Relaxed structures: Ag2ZnSiS4

A uniaxial stress strained Ag2ZnSiS4 along [010]. Positive strain is tensile. The atoms and the rest of the lattice relaxed, so that the only stress is the imposed one.

Ag2ZnSiS4 (Pc), relaxed in HSE06 (VASP):
{"group": "Pc", "cell": {"a": 6.438, "b": 6.599, "c": 10.197, "beta": 128.79}, "sites": [["Ag", "2a", 0.001, 0.1515, 0.0012], ["Ag", "2a", 0.7628, 0.3215, 0.2511], ["S", "2a", 0.185, 0.3402, 0.2826], ["S", "2a", 0.3883, 0.1233, 0.9921], ["S", "2a", 0.592, 0.3144, 0.7256], ["S", "2a", 0.8452, 0.1998, 0.5174], ["Si", "2a", 0.5021, 0.1843, 0.5045], ["Zn", "2a", 0.2583, 0.314, 0.7578]]}

Ag2ZnSiS4 (Pc), -1.5% uniaxial strain along [010], relaxed in HSE06 (VASP):
{"group": "Pc", "cell": {"a": 6.457, "b": 6.501, "c": 10.254, "beta": 128.69}, "sites": [["Ag", "2a", 0.0004, 0.1512, 0.9981], ["Ag", "2a", 0.7679, 0.3201, 0.2546], ["S", "2a", 0.1844, 0.336, 0.2822], ["S", "2a", 0.3899, 0.1291, 0.993], ["S", "2a", 0.5888, 0.313, 0.7242], ["S", "2a", 0.8444, 0.2021, 0.5183], ["Si", "2a", 0.5016, 0.1829, 0.5046], ["Zn", "2a", 0.2574, 0.3148, 0.7572]]}

Ag2ZnSiS4 (Pc), -1.5% uniaxial strain along [010], relaxed in PBEsol (VASP):
{"group": "Pc", "cell": {"a": 6.391, "b": 6.421, "c": 10.081, "beta": 129.0}, "sites": [["Ag", "2a", 0.7735, 0.3219, 0.2569], ["Ag", "2a", 0.999, 0.1494, 0.9952], ["S", "2a", 0.1748, 0.3343, 0.2747], ["S", "2a", 0.3887, 0.1358, 0.9968], ["S", "2a", 0.5933, 0.3174, 0.7293], ["S", "2a", 0.847, 0.199, 0.5169], ["Si", "2a", 0.5004, 0.181, 0.5044], ["Zn", "2a", 0.258, 0.3164, 0.7579]]}

Ag2ZnSiS4 (Pc), -1.5% uniaxial strain along [010], relaxed in r2SCAN (VASP):
{"group": "Pc", "cell": {"a": 6.446, "b": 6.451, "c": 10.208, "beta": 128.73}, "sites": [["Ag", "2a", 0.7735, 0.3182, 0.2572], ["Ag", "2a", 0.9988, 0.1533, 0.9955], ["S", "2a", 0.1826, 0.3358, 0.2801], ["S", "2a", 0.3896, 0.1328, 0.9938], ["S", "2a", 0.587, 0.3148, 0.7249], ["S", "2a", 0.8455, 0.2011, 0.5193], ["Si", "2a", 0.501, 0.1822, 0.5047], ["Zn", "2a", 0.2567, 0.3144, 0.7568]]}

Ag2ZnSiS4 (Pc), +1.5% uniaxial strain along [010], relaxed in HSE06 (VASP):
{"group": "Pc", "cell": {"a": 6.419, "b": 6.699, "c": 10.141, "beta": 128.88}, "sites": [["Ag", "2a", 0.0013, 0.1506, 0.0038], ["Ag", "2a", 0.758, 0.3235, 0.2479], ["S", "2a", 0.1855, 0.3436, 0.2827], ["S", "2a", 0.3872, 0.118, 0.9915], ["S", "2a", 0.5948, 0.3156, 0.7269], ["S", "2a", 0.8462, 0.1979, 0.5165], ["Si", "2a", 0.5025, 0.1855, 0.5043], ["Zn", "2a", 0.2592, 0.3135, 0.7586]]}

Ag2ZnSiS4 (Pc), +1.5% uniaxial strain along [010], relaxed in PBEsol (VASP):
{"group": "Pc", "cell": {"a": 6.349, "b": 6.616, "c": 9.967, "beta": 129.18}, "sites": [["Ag", "2a", 0.0007, 0.1494, 0.0018], ["Ag", "2a", 0.762, 0.3266, 0.2494], ["S", "2a", 0.1759, 0.3425, 0.2758], ["S", "2a", 0.3862, 0.1246, 0.9952], ["S", "2a", 0.5996, 0.3195, 0.7322], ["S", "2a", 0.849, 0.1944, 0.5146], ["Si", "2a", 0.5017, 0.1835, 0.5041], ["Zn", "2a", 0.2596, 0.3155, 0.7592]]}

Ag2ZnSiS4 (Pc), +1.5% uniaxial strain along [010], relaxed in r2SCAN (VASP):
{"group": "Pc", "cell": {"a": 6.402, "b": 6.648, "c": 10.092, "beta": 128.9}, "sites": [["Ag", "2a", 0.0015, 0.1533, 0.0042], ["Ag", "2a", 0.7599, 0.322, 0.2476], ["S", "2a", 0.1841, 0.3453, 0.2817], ["S", "2a", 0.3855, 0.1203, 0.9914], ["S", "2a", 0.5949, 0.3169, 0.7285], ["S", "2a", 0.8472, 0.1973, 0.5164], ["Si", "2a", 0.5027, 0.1855, 0.5047], ["Zn", "2a", 0.2588, 0.3123, 0.7578]]}

Ag2ZnSiS4 (Pc), +3% uniaxial strain along [010], relaxed in HSE06 (VASP):
{"group": "Pc", "cell": {"a": 6.399, "b": 6.798, "c": 10.085, "beta": 128.97}, "sites": [["Ag", "2a", 0.0011, 0.1495, 0.0058], ["Ag", "2a", 0.7538, 0.3251, 0.245], ["S", "2a", 0.1862, 0.3466, 0.2827], ["S", "2a", 0.3863, 0.1129, 0.9911], ["S", "2a", 0.5974, 0.3169, 0.7282], ["S", "2a", 0.8471, 0.1962, 0.5159], ["Si", "2a", 0.5026, 0.1866, 0.5041], ["Zn", "2a", 0.2601, 0.313, 0.7594]]}

Ag2ZnSiS4 (Pc), +3% uniaxial strain along [010], relaxed in PBEsol (VASP):
{"group": "Pc", "cell": {"a": 6.328, "b": 6.714, "c": 9.91, "beta": 129.26}, "sites": [["Ag", "2a", 0.0008, 0.1486, 0.004], ["Ag", "2a", 0.7574, 0.3285, 0.2464], ["S", "2a", 0.1765, 0.3458, 0.2759], ["S", "2a", 0.3856, 0.1196, 0.9948], ["S", "2a", 0.6023, 0.3208, 0.7334], ["S", "2a", 0.8499, 0.1924, 0.5138], ["Si", "2a", 0.5019, 0.1846, 0.5039], ["Zn", "2a", 0.2604, 0.3151, 0.7601]]}

Ag2ZnSiS4 (Pc), +3% uniaxial strain along [010], relaxed in r2SCAN (VASP):
{"group": "Pc", "cell": {"a": 6.38, "b": 6.746, "c": 10.033, "beta": 128.96}, "sites": [["Ag", "2a", 0.0017, 0.1522, 0.0067], ["Ag", "2a", 0.7545, 0.3238, 0.2437], ["S", "2a", 0.1848, 0.3485, 0.282], ["S", "2a", 0.3842, 0.1149, 0.9908], ["S", "2a", 0.598, 0.3181, 0.73], ["S", "2a", 0.8483, 0.1958, 0.5155], ["Si", "2a", 0.5033, 0.1868, 0.5046], ["Zn", "2a", 0.2599, 0.3121, 0.7588]]}

Ag2ZnSiS4 (Pc), +3% uniaxial strain along [010], other dimensions held, relaxed in HSE06 (VASP):
{"group": "Pc", "cell": {"a": 6.438, "b": 6.798, "c": 10.196, "beta": 128.79}, "sites": [["Ag", "2a", 0.0014, 0.1491, 0.0046], ["Ag", "2a", 0.7549, 0.3245, 0.247], ["S", "2a", 0.1874, 0.3445, 0.2839], ["S", "2a", 0.3879, 0.115, 0.9908], ["S", "2a", 0.595, 0.3148, 0.7262], ["S", "2a", 0.8468, 0.1976, 0.5168], ["Si", "2a", 0.5023, 0.186, 0.504], ["Zn", "2a", 0.2591, 0.3133, 0.7588]]}

Ag2ZnSiS4 (Pc), +3% uniaxial strain along [010], other dimensions held, relaxed in PBEsol (VASP):
{"group": "Pc", "cell": {"a": 6.37, "b": 6.714, "c": 10.024, "beta": 129.09}, "sites": [["Ag", "2a", 0.0009, 0.1488, 0.0028], ["Ag", "2a", 0.7588, 0.3277, 0.2486], ["S", "2a", 0.1774, 0.3433, 0.277], ["S", "2a", 0.3869, 0.122, 0.9946], ["S", "2a", 0.6002, 0.3188, 0.7316], ["S", "2a", 0.8497, 0.1935, 0.5146], ["Si", "2a", 0.5016, 0.1838, 0.5039], ["Zn", "2a", 0.2592, 0.3155, 0.7593]]}

Ag2ZnSiS4 (Pc), +3% uniaxial strain along [010], other dimensions held, relaxed in r2SCAN (VASP):
{"group": "Pc", "cell": {"a": 6.424, "b": 6.746, "c": 10.151, "beta": 128.82}, "sites": [["Ag", "2a", 0.0016, 0.1521, 0.0052], ["Ag", "2a", 0.7563, 0.3231, 0.2464], ["S", "2a", 0.1857, 0.3462, 0.2829], ["S", "2a", 0.386, 0.1173, 0.9907], ["S", "2a", 0.5953, 0.3161, 0.7279], ["S", "2a", 0.848, 0.197, 0.5166], ["Si", "2a", 0.5028, 0.186, 0.5044], ["Zn", "2a", 0.259, 0.3123, 0.7582]]}
